Computed properties of MgSn2As2 (Cmc21)

This crystal was derived from MgSn2Sb2 (Cmc21) by replacing Sb by As.

How was it computed?
The geometry is from PBEsol (our DFT code, 420 eV cutoff) under symmetry constraints. Values from the machine-learned potential MACE-MPA-0 follow a separate relaxation.

Computing times, on virtual CPUs of a shared AMD EPYC server
Method | k-points | One run
PBEsol (our DFT code) | 6×5×6 | 94 s on 1 CPU
HSE06 (VASP) | 4×3×4 | not given
MACE-MPA-0 | n/a | under 1 s on 1 CPU
One run is the wall time to compute the 10-atom cell from scratch, at fixed geometry with those k-points, plus any analysis of its bands, orbitals and charges, which differs between methods.

What does the calculation predict?
Formation energy (eV/atom): PBEsol gives −0.144, MACE-MPA-0 gives −0.127
Volume per atom (Å³): PBEsol gives 24.12, MACE-MPA-0 gives 25.71
Bulk modulus (GPa): PBEsol gives 45, MACE-MPA-0 gives 35
Shear modulus (GPa): PBEsol gives 15, MACE-MPA-0 gives 7
Debye temperature from elasticity (K): PBEsol gives 186, MACE-MPA-0 gives 127
Highest TO phonon at Γ (cm⁻¹): PBEsol gives 240, MACE-MPA-0 gives 216

It has no band gap in PBEsol. VdW-DF3-opt2 in the program Quantum ESPRESSO has no result, as its relaxation didn't settle in 14 steps. Local-orbital optB88-vdW in the program SIESTA has no result, as its relaxation didn't settle in 14 steps.

What is known of its stability?
At 0 K, PBEsol finds no imaginary vibration at the zone centre.

Where are the atoms?
The crystal is orthorhombic (Cmc21). Its primitive cell in extended XYZ format, in Å:
10
Lattice="4.3993 0 0 0 0 6.7708 2.1997 -8.0974 0" pbc="T T T"
Mg 2.2 -6.481 3.302
Mg 4.399 -1.616 6.687
Sn 2.2 -3.093 4.476
Sn 4.399 -5.004 1.091
Sn 2.2 -0.577 2.133
Sn 4.399 -7.521 5.518
As 2.2 -7.063 0.672
As 4.399 -1.034 4.057
As 2.2 -2.998 0.625
As 4.399 -5.099 4.011